Relaxed structures: MgSc3In2

Films of MgSc3In2 with (110) faces were cut to different thicknesses. Each has the bulk's composition, and bare surfaces. The in-plane lattice was held at the bulk's, and all atoms relaxed.

MgSc3In2 (P4/mmm), relaxed in r2SCAN:
{"group": "P4/mmm", "cell": {"a": 3.572, "c": 10.548}, "sites": [["In", "2h", 0.5, 0.5, 0.1721], ["Mg", "1d", 0.5, 0.5, 0.5], ["Sc", "1a", 0, 0, 0], ["Sc", "2g", 0, 0, 0.335]]}

MgSc3In2 (P4/mmm), relaxed in PBEsol:
{"group": "P4/mmm", "cell": {"a": 3.532, "c": 10.471}, "sites": [["In", "2h", 0.5, 0.5, 0.1716], ["Mg", "1d", 0.5, 0.5, 0.5], ["Sc", "1a", 0, 0, 0], ["Sc", "2g", 0, 0, 0.3346]]}

MgSc3In2 (P4/mmm), relaxed in r2SCAN+rVV10:
{"group": "P4/mmm", "cell": {"a": 3.559, "c": 10.517}, "sites": [["In", "2h", 0.5, 0.5, 0.1718], ["Mg", "1d", 0.5, 0.5, 0.5], ["Sc", "1a", 0, 0, 0], ["Sc", "2g", 0, 0, 0.3349]]}

The (110) surface of MgSc3In2 (P4/mmm), 5.0 Å film, relaxed in r2SCAN:
12
Lattice="10.5459 0 0 0 5.0525 0 0 0 15.4988" pbc="T T F"
In 1.648 0 6.128
In 8.898 0 6.128
Sc 0 2.526 6.445
Mg 5.273 0 6.62
Sc 3.174 2.526 6.694
Sc 7.371 2.526 6.694
Sc 3.174 0 8.805
Sc 7.371 0 8.805
Mg 5.273 2.526 8.879
Sc 0 0 9.054
In 1.648 2.526 9.371
In 8.898 2.526 9.371

The (110) surface of MgSc3In2 (P4/mmm), 5.0 Å film, relaxed in PBEsol:
12
Lattice="10.4719 0 0 0 4.9951 0 0 0 15.4988" pbc="T T F"
In 1.621 0 6.166
In 8.85 0 6.166
Sc 0 2.498 6.453
Mg 5.236 0 6.576
Sc 3.163 2.498 6.735
Sc 7.309 2.498 6.735
Sc 3.163 0 8.764
Sc 7.309 0 8.764
Mg 5.236 2.498 8.923
Sc 0 0 9.046
In 1.621 2.498 9.333
In 8.85 2.498 9.333

The (110) surface of MgSc3In2 (P4/mmm), 5.0 Å film, relaxed in r2SCAN+rVV10:
12
Lattice="10.514 0 0 0 5.0332 0 0 0 15.4988" pbc="T T F"
In 1.642 0 6.14
In 8.872 0 6.14
Sc 0 2.517 6.449
Mg 5.257 0 6.604
Sc 3.176 2.517 6.694
Sc 7.337 2.517 6.694
Sc 3.176 0 8.805
Sc 7.337 0 8.805
Mg 5.257 2.517 8.895
Sc 0 0 9.049
In 1.642 2.517 9.359
In 8.872 2.517 9.359

The (110) surface of MgSc3In2 (P4/mmm), 7.5 Å film, relaxed in r2SCAN:
18
Lattice="10.5459 0 0 0 5.0525 0 0 0 17.9975" pbc="T T F"
In 1.778 0 6.288
In 8.768 0 6.288
Sc 0 2.526 6.422
Mg 5.273 0 6.457
Sc 3.395 2.526 6.555
Sc 7.151 2.526 6.555
Sc 0 0 8.999
Sc 3.499 0 8.999
Sc 7.047 0 8.999
In 1.723 2.526 8.999
Mg 5.273 2.526 8.999
In 8.823 2.526 8.999
Sc 3.395 2.526 11.443
Sc 7.151 2.526 11.443
Mg 5.273 0 11.541
Sc 0 2.526 11.575
In 1.778 0 11.709
In 8.768 0 11.709

The (110) surface of MgSc3In2 (P4/mmm), 7.5 Å film, relaxed in PBEsol:
18
Lattice="10.4719 0 0 0 4.9951 0 0 0 17.9975" pbc="T T F"
In 1.752 0 6.348
In 8.72 0 6.348
Mg 5.236 0 6.459
Sc 0 2.498 6.465
Sc 3.38 2.498 6.595
Sc 7.092 2.498 6.595
Sc 0 0 8.999
Sc 3.485 0 8.999
Sc 6.987 0 8.999
In 1.708 2.498 8.999
Mg 5.236 2.498 8.999
In 8.764 2.498 8.999
Sc 3.38 2.498 11.402
Sc 7.092 2.498 11.402
Mg 5.236 0 11.538
Sc 0 2.498 11.533
In 1.752 0 11.65
In 8.72 0 11.65

The (110) surface of MgSc3In2 (P4/mmm), 7.5 Å film, relaxed in r2SCAN+rVV10:
18
Lattice="10.514 0 0 0 5.0332 0 0 0 17.9975" pbc="T T F"
In 1.771 0 6.314
In 8.743 0 6.314
Mg 5.257 0 6.448
Sc 0 2.517 6.43
Sc 3.394 2.517 6.557
Sc 7.12 2.517 6.557
Sc 0 0 8.999
Sc 3.498 0 8.999
Sc 7.016 0 8.999
In 1.722 2.517 8.999
Mg 5.257 2.517 8.999
In 8.792 2.517 8.999
Sc 3.394 2.517 11.441
Sc 7.12 2.517 11.441
Mg 5.257 0 11.55
Sc 0 2.517 11.567
In 1.771 0 11.683
In 8.743 0 11.683

The (110) surface of MgSc3In2 (P4/mmm), 10.0 Å film, relaxed in r2SCAN:
24
Lattice="10.5459 0 0 0 5.0525 0 0 0 20.4963" pbc="T T F"
In 1.762 0 6.242
In 8.784 0 6.242
Mg 5.273 0 6.322
Sc 0 2.526 6.55
Sc 3.368 2.526 6.552
Sc 7.178 2.526 6.552
Sc 0 0 8.914
Sc 3.557 0 8.9
Sc 6.989 0 8.9
Mg 5.273 2.526 9.024
In 1.816 2.526 9.1
In 8.729 2.526 9.1
In 1.816 0 11.396
In 8.729 0 11.396
Mg 5.273 0 11.472
Sc 0 2.526 11.583
Sc 3.557 2.526 11.596
Sc 6.989 2.526 11.596
Sc 0 0 13.946
Sc 3.368 0 13.945
Sc 7.178 0 13.945
Mg 5.273 2.526 14.175
In 1.762 2.526 14.254
In 8.784 2.526 14.254

The (110) surface of MgSc3In2 (P4/mmm), 10.0 Å film, relaxed in PBEsol:
24
Lattice="10.4719 0 0 0 4.9951 0 0 0 20.4963" pbc="T T F"
In 1.732 0 6.307
Mg 5.236 0 6.338
In 8.74 0 6.307
Sc 0 2.498 6.6
Sc 3.341 2.498 6.604
Sc 7.131 2.498 6.604
Sc 0 0 8.937
Sc 3.535 0 8.901
Sc 6.937 0 8.901
Mg 5.236 2.498 9.047
In 1.804 2.498 9.121
In 8.668 2.498 9.121
In 1.804 0 11.375
Mg 5.236 0 11.449
In 8.668 0 11.375
Sc 0 2.498 11.559
Sc 3.535 2.498 11.595
Sc 6.937 2.498 11.595
Sc 0 0 13.896
Sc 3.341 0 13.892
Sc 7.131 0 13.892
In 1.732 2.498 14.189
Mg 5.236 2.498 14.158
In 8.74 2.498 14.189

The (110) surface of MgSc3In2 (P4/mmm), 10.0 Å film, relaxed in r2SCAN+rVV10:
24
Lattice="10.514 0 0 0 5.0332 0 0 0 20.4963" pbc="T T F"
In 1.753 0 6.263
Mg 5.257 0 6.319
In 8.761 0 6.263
Sc 0 2.517 6.563
Sc 3.362 2.517 6.559
Sc 7.152 2.517 6.559
Sc 0 0 8.922
Sc 3.548 0 8.901
Sc 6.966 0 8.901
Mg 5.257 2.517 9.03
In 1.813 2.517 9.105
In 8.701 2.517 9.105
In 1.813 0 11.391
In 8.701 0 11.391
Mg 5.257 0 11.466
Sc 0 2.517 11.574
Sc 3.548 2.517 11.595
Sc 6.966 2.517 11.595
Sc 0 0 13.933
Sc 3.362 0 13.938
Sc 7.152 0 13.938
In 1.753 2.517 14.233
Mg 5.257 2.517 14.178
In 8.761 2.517 14.233
